Relaxed structures: Mg6IrZn

In Mg6IrZn, one Zn atom in 9 was replaced by Cu, Cd or Sn. All runs used one cell of 72 atoms, in which the atoms and the lattice relaxed.

Mg6IrZn (I4/mmm), relaxed in r2SCAN:
{"group": "I4/mmm", "cell": {"a": 4.525, "c": 14.638}, "sites": [["Ir", "2a", 0, 0, 0], ["Mg", "4e", 0, 0, 0.2438], ["Mg", "8g", 0, 0.5, 0.1039], ["Zn", "2b", 0, 0, 0.5]]}

Mg6IrZn (I4/mmm), relaxed in PBEsol:
{"group": "I4/mmm", "cell": {"a": 4.51, "c": 14.658}, "sites": [["Ir", "2a", 0, 0, 0], ["Mg", "4e", 0, 0, 0.2442], ["Mg", "8g", 0, 0.5, 0.104], ["Zn", "2b", 0, 0, 0.5]]}

Mg6IrZn (I4/mmm), relaxed in HSE06:
{"group": "I4/mmm", "cell": {"a": 4.534, "c": 14.698}, "sites": [["Ir", "2a", 0, 0, 0], ["Mg", "4e", 0, 0, 0.2434], ["Mg", "8g", 0, 0.5, 0.1039], ["Zn", "2b", 0, 0, 0.5]]}

Mg6IrZn (I4/mmm), relaxed in HSE12s:
{"group": "I4/mmm", "cell": {"a": 4.529, "c": 14.726}, "sites": [["Ir", "2a", 0, 0, 0], ["Mg", "4e", 0, 0, 0.2435], ["Mg", "8g", 0, 0.5, 0.1038], ["Zn", "2b", 0, 0, 0.5]]}

Cu substituting for Zn in Mg6IrZn (I4/mmm), 1 in 9, relaxed in r2SCAN:
{"group": "I4/mmm", "cell": {"a": 13.577, "c": 14.604}, "sites": [["Cu", "2a", 0, 0, 0], ["Ir", "2b", 0, 0, 0.5], ["Ir", "8h", 0.1681, 0.1681, 0], ["Ir", "8j", 0, 0.3333, 0.5], ["Mg", "4e", 0, 0, 0.257], ["Mg", "8g", 0, 0.5, 0.1037], ["Mg", "16m", 0.1663, 0.1663, 0.243], ["Mg", "16n", 0, 0.1633, 0.1018], ["Mg", "16n", 0, 0.1667, 0.3964], ["Mg", "16n", 0, 0.3328, 0.2558], ["Mg", "32o", 0.1663, 0.3337, 0.1044], ["Zn", "8h", 0.1679, 0.1679, 0.5], ["Zn", "8i", 0, 0.3321, 0]]}

Cu substituting for Zn in Mg6IrZn (I4/mmm), 1 in 9, relaxed in PBEsol:
{"group": "I4/mmm", "cell": {"a": 13.526, "c": 14.644}, "sites": [["Cu", "2a", 0, 0, 0], ["Ir", "2b", 0, 0, 0.5], ["Ir", "8h", 0.1683, 0.1683, 0], ["Ir", "8j", 0, 0.3334, 0.5], ["Mg", "4e", 0, 0, 0.2567], ["Mg", "8g", 0, 0.5, 0.1039], ["Mg", "16m", 0.1662, 0.1662, 0.2434], ["Mg", "16n", 0, 0.1633, 0.1016], ["Mg", "16n", 0, 0.1667, 0.3965], ["Mg", "16n", 0, 0.3327, 0.2554], ["Mg", "32o", 0.1662, 0.3337, 0.1045], ["Zn", "8h", 0.1683, 0.1683, 0.5], ["Zn", "8i", 0, 0.3323, 0]]}

Cu substituting for Zn in Mg6IrZn (I4/mmm), 1 in 9, relaxed in HSE06:
{"group": "I4/mmm", "cell": {"a": 13.608, "c": 14.661}, "sites": [["Cu", "2a", 0, 0, 0], ["Ir", "2b", 0, 0, 0.5], ["Ir", "8h", 0.1685, 0.1685, 0], ["Ir", "8j", 0, 0.3334, 0.5], ["Mg", "4e", 0, 0, 0.2578], ["Mg", "8g", 0, 0.5, 0.1038], ["Mg", "16m", 0.1662, 0.1662, 0.2422], ["Mg", "16n", 0, 0.1633, 0.1014], ["Mg", "16n", 0, 0.1667, 0.3966], ["Mg", "16n", 0, 0.3327, 0.2564], ["Mg", "32o", 0.1662, 0.3338, 0.3955], ["Zn", "8h", 0.1683, 0.1683, 0.5], ["Zn", "8i", 0, 0.3323, 0]]}

Cu substituting for Zn in Mg6IrZn (I4/mmm), 1 in 9, relaxed in HSE12s:
{"group": "I4/mmm", "cell": {"a": 13.6, "c": 14.681}, "sites": [["Cu", "2a", 0, 0, 0], ["Ir", "2b", 0, 0, 0.5], ["Ir", "8h", 0.1686, 0.1686, 0], ["Ir", "8j", 0, 0.3334, 0.5], ["Mg", "4e", 0, 0, 0.2577], ["Mg", "8g", 0, 0.5, 0.1037], ["Mg", "16m", 0.1662, 0.1662, 0.2423], ["Mg", "16n", 0, 0.1633, 0.1012], ["Mg", "16n", 0, 0.1667, 0.3967], ["Mg", "16n", 0, 0.3327, 0.2562], ["Mg", "32o", 0.1662, 0.3338, 0.3956], ["Zn", "8h", 0.1683, 0.1683, 0.5], ["Zn", "8i", 0, 0.3324, 0]]}

Cd substituting for Zn in Mg6IrZn (I4/mmm), 1 in 9, relaxed in r2SCAN:
{"group": "I4/mmm", "cell": {"a": 13.622, "c": 14.596}, "sites": [["Cd", "2a", 0, 0, 0], ["Ir", "2b", 0, 0, 0.5], ["Ir", "8h", 0.1668, 0.1668, 0], ["Ir", "8j", 0, 0.3343, 0.5], ["Mg", "4e", 0, 0, 0.2552], ["Mg", "8g", 0, 0.5, 0.1055], ["Mg", "16m", 0.1668, 0.1668, 0.2437], ["Mg", "16n", 0, 0.1667, 0.396], ["Mg", "16n", 0, 0.1721, 0.1053], ["Mg", "16n", 0, 0.3335, 0.257], ["Mg", "32o", 0.1666, 0.333, 0.3962], ["Zn", "8h", 0.1664, 0.1664, 0.5], ["Zn", "8i", 0, 0.3375, 0]]}

Cd substituting for Zn in Mg6IrZn (I4/mmm), 1 in 9, relaxed in PBEsol:
{"group": "I4/mmm", "cell": {"a": 13.576, "c": 14.618}, "sites": [["Cd", "2a", 0, 0, 0], ["Ir", "2b", 0, 0, 0.5], ["Ir", "8h", 0.1666, 0.1666, 0], ["Ir", "8j", 0, 0.3345, 0.5], ["Mg", "4e", 0, 0, 0.2549], ["Mg", "8g", 0, 0.5, 0.1058], ["Mg", "16m", 0.1667, 0.1667, 0.2441], ["Mg", "16n", 0, 0.1667, 0.3961], ["Mg", "16n", 0, 0.1722, 0.1052], ["Mg", "16n", 0, 0.3334, 0.2567], ["Mg", "32o", 0.1667, 0.333, 0.3962], ["Zn", "8h", 0.1664, 0.1664, 0.5], ["Zn", "8i", 0, 0.3379, 0]]}

Cd substituting for Zn in Mg6IrZn (I4/mmm), 1 in 9, relaxed in HSE06:
{"group": "I4/mmm", "cell": {"a": 13.639, "c": 14.672}, "sites": [["Cd", "2a", 0, 0, 0], ["Ir", "2b", 0, 0, 0.5], ["Ir", "8h", 0.1668, 0.1668, 0], ["Ir", "8j", 0, 0.3344, 0.5], ["Mg", "4e", 0, 0, 0.2559], ["Mg", "8g", 0, 0.5, 0.1056], ["Mg", "16m", 0.1667, 0.1667, 0.2433], ["Mg", "16n", 0, 0.1667, 0.3962], ["Mg", "16n", 0, 0.1719, 0.1051], ["Mg", "16n", 0, 0.3334, 0.2574], ["Mg", "32o", 0.1667, 0.3331, 0.3962], ["Zn", "8h", 0.1666, 0.1666, 0.5], ["Zn", "8i", 0, 0.3377, 0]]}

Cd substituting for Zn in Mg6IrZn (I4/mmm), 1 in 9, relaxed in HSE12s:
{"group": "I4/mmm", "cell": {"a": 13.627, "c": 14.698}, "sites": [["Cd", "2a", 0, 0, 0], ["Ir", "2b", 0, 0, 0.5], ["Ir", "8h", 0.1669, 0.1669, 0], ["Ir", "8j", 0, 0.3343, 0.5], ["Mg", "4e", 0, 0, 0.2558], ["Mg", "8g", 0, 0.5, 0.1054], ["Mg", "16m", 0.1667, 0.1667, 0.2435], ["Mg", "16n", 0, 0.1667, 0.3963], ["Mg", "16n", 0, 0.1717, 0.105], ["Mg", "16n", 0, 0.3334, 0.2572], ["Mg", "32o", 0.1666, 0.3331, 0.3963], ["Zn", "8h", 0.1666, 0.1666, 0.5], ["Zn", "8i", 0, 0.3375, 0]]}

Sn substituting for Zn in Mg6IrZn (I4/mmm), 1 in 9, relaxed in r2SCAN:
{"group": "I4/mmm", "cell": {"a": 13.662, "c": 14.521}, "sites": [["Ir", "2b", 0, 0, 0.5], ["Ir", "8h", 0.1649, 0.1649, 0], ["Ir", "8j", 0, 0.334, 0.5], ["Mg", "4e", 0, 0, 0.2559], ["Mg", "8g", 0, 0.5, 0.105], ["Mg", "16m", 0.1674, 0.1674, 0.2448], ["Mg", "16n", 0, 0.1667, 0.3954], ["Mg", "16n", 0, 0.1744, 0.1083], ["Mg", "16n", 0, 0.3348, 0.2579], ["Mg", "32o", 0.1671, 0.3327, 0.3965], ["Sn", "2a", 0, 0, 0], ["Zn", "8h", 0.1648, 0.1648, 0.5], ["Zn", "8i", 0, 0.3371, 0]]}

Sn substituting for Zn in Mg6IrZn (I4/mmm), 1 in 9, relaxed in PBEsol:
{"group": "I4/mmm", "cell": {"a": 13.625, "c": 14.53}, "sites": [["Ir", "2b", 0, 0, 0.5], ["Ir", "8h", 0.165, 0.165, 0], ["Ir", "8j", 0, 0.3341, 0.5], ["Mg", "4e", 0, 0, 0.2549], ["Mg", "8g", 0, 0.5, 0.1053], ["Mg", "16m", 0.1674, 0.1674, 0.2448], ["Mg", "16n", 0, 0.1666, 0.3953], ["Mg", "16n", 0, 0.1747, 0.1081], ["Mg", "16n", 0, 0.3347, 0.2577], ["Mg", "32o", 0.1671, 0.3325, 0.3966], ["Sn", "2a", 0, 0, 0], ["Zn", "8h", 0.1646, 0.1646, 0.5], ["Zn", "8i", 0, 0.3376, 0]]}

Sn substituting for Zn in Mg6IrZn (I4/mmm), 1 in 9, relaxed in HSE06:
{"group": "I4/mmm", "cell": {"a": 13.674, "c": 14.6}, "sites": [["Ir", "2b", 0, 0, 0.5], ["Ir", "8h", 0.1646, 0.1646, 0], ["Ir", "8j", 0, 0.3339, 0.5], ["Mg", "4e", 0, 0, 0.2568], ["Mg", "8g", 0, 0.5, 0.1047], ["Mg", "16m", 0.1676, 0.1676, 0.2446], ["Mg", "16n", 0, 0.1667, 0.3955], ["Mg", "16n", 0, 0.1737, 0.1085], ["Mg", "16n", 0, 0.335, 0.2583], ["Mg", "32o", 0.1673, 0.3327, 0.3967], ["Sn", "2a", 0, 0, 0], ["Zn", "8h", 0.1645, 0.1645, 0.5], ["Zn", "8i", 0, 0.3364, 0]]}

Sn substituting for Zn in Mg6IrZn (I4/mmm), 1 in 9, relaxed in HSE12s:
{"group": "I4/mmm", "cell": {"a": 13.654, "c": 14.645}, "sites": [["Ir", "2b", 0, 0, 0.5], ["Ir", "8h", 0.1645, 0.1645, 0], ["Ir", "8j", 0, 0.3338, 0.5], ["Mg", "4e", 0, 0, 0.2569], ["Mg", "8g", 0, 0.5, 0.1044], ["Mg", "16m", 0.1676, 0.1676, 0.245], ["Mg", "16n", 0, 0.1668, 0.3957], ["Mg", "16n", 0, 0.1734, 0.1084], ["Mg", "16n", 0, 0.335, 0.258], ["Mg", "32o", 0.1672, 0.3327, 0.1031], ["Sn", "2a", 0, 0, 0], ["Zn", "8h", 0.1647, 0.1647, 0.5], ["Zn", "8i", 0, 0.336, 0]]}
